Relaxed structures: AuSn3

One point defect at a time was put into AuSn3: Au vacancy (site 2 of 3); Au vacancy (site 3 of 3); Au interstitial. The perfect cell has 32 atoms. Its lattice was held, and the atoms relaxed.

A neutral Au vacancy (site 2 of 3) in AuSn3 (C2), 32-atom cell, relaxed in PBEsol:
{"group": "C2", "cell": {"a": 12.918, "b": 11.617, "c": 11.313, "beta": 115.96}, "sites": [["Au", "2a", 0, 0.7137, 0], ["Au", "2b", 0, 0.2972, 0.5], ["Au", "2b", 0, 0.7102, 0.5], ["Au", "4c", 0.2043, 0.5012, 0.3459], ["Au", "4c", 0.2056, 0.501, 0.8564], ["Sn", "4c", 0.0009, 0.6424, 0.7514], ["Sn", "4c", 0.0029, 0.3579, 0.2514], ["Sn", "4c", 0.0943, 0.0939, 0.6712], ["Sn", "4c", 0.0948, 0.9049, 0.9097], ["Sn", "4c", 0.0997, 0.0965, 0.1964], ["Sn", "4c", 0.1025, 0.9045, 0.4223], ["Sn", "4c", 0.1324, 0.4995, 0.0607], ["Sn", "4c", 0.1404, 0.5022, 0.573], ["Sn", "4c", 0.1671, 0.1911, 0.9757], ["Sn", "4c", 0.2049, 0.7996, 0.7283], ["Sn", "4c", 0.2095, 0.208, 0.4988], ["Sn", "4c", 0.2103, 0.7899, 0.1987]]}

A neutral Au vacancy (site 3 of 3) in AuSn3 (C2), 32-atom cell, relaxed in PBEsol:
{"group": "C2", "cell": {"a": 12.918, "b": 11.617, "c": 11.313, "beta": 115.96}, "sites": [["Au", "2a", 0, 0.2858, 0], ["Au", "2b", 0, 0.2882, 0.5], ["Au", "2b", 0, 0.7008, 0.5], ["Au", "4c", 0.2058, 0.5003, 0.3495], ["Au", "4c", 0.2067, 0.4974, 0.8561], ["Sn", "4c", 0.0004, 0.3583, 0.7491], ["Sn", "4c", 0.001, 0.6401, 0.7487], ["Sn", "4c", 0.0944, 0.9065, 0.4232], ["Sn", "4c", 0.0969, 0.9035, 0.9055], ["Sn", "4c", 0.0988, 0.0985, 0.6853], ["Sn", "4c", 0.1037, 0.0982, 0.1884], ["Sn", "4c", 0.1306, 0.5044, 0.0655], ["Sn", "4c", 0.142, 0.493, 0.5734], ["Sn", "4c", 0.1671, 0.802, 0.1881], ["Sn", "4c", 0.2046, 0.2011, 0.9837], ["Sn", "4c", 0.2056, 0.7975, 0.7165], ["Sn", "4c", 0.2109, 0.2084, 0.504]]}

A neutral Au interstitial in AuSn3 (C2), 32-atom cell, relaxed in PBEsol:
33
Lattice="5.8087 -5.807 2.8276 -5.8087 -5.807 2.8276 0 -0.0015 -11.3133" pbc="T T T"
Sn -2.178 -2.279 -10.002
Sn 3.397 -3.427 -9.558
Sn 0.061 -4.295 -8.607
Sn -3.418 -3.501 -7.372
Sn -1.013 -1.129 -7.303
Sn -4.627 -6.942 -7.009
Au -0.02 -3.468 -5.883
Sn 1.621 -5.811 -5.752
Au 0.041 -8.216 -5.724
Sn -1.592 -5.862 -5.738
Sn -2.367 -2.474 -4.71
Sn -4.594 -4.753 -4.442
Sn -1.077 -10.449 -4.129
Sn -3.409 -8.194 -3.946
Sn 0.987 -1.661 -3.892
Au 2.481 -5.903 -3.027
Sn 0.082 -7.536 -2.865
Au -2.258 -5.857 -2.949
Sn 0.109 -4.35 -2.797
Sn -2.693 -2.921 -1.775
Au -4.619 -4.826 -1.653
Sn -0.704 -0.708 -1.301
Sn -2.266 -9.303 -1.222
Sn 2.391 -2.4 -1.153
Sn 4.31 -4.801 -1.115
Sn -1.665 -5.942 -0.115
Au -0.012 -3.531 -0.056
Au 0.061 -8.27 -0.034
Sn 1.619 -5.917 0.013
Sn -4.386 -4.436 1.147
Sn 0.005 -7.517 2.732
Au 2.443 -5.904 2.802
Au -2.351 -5.839 2.763
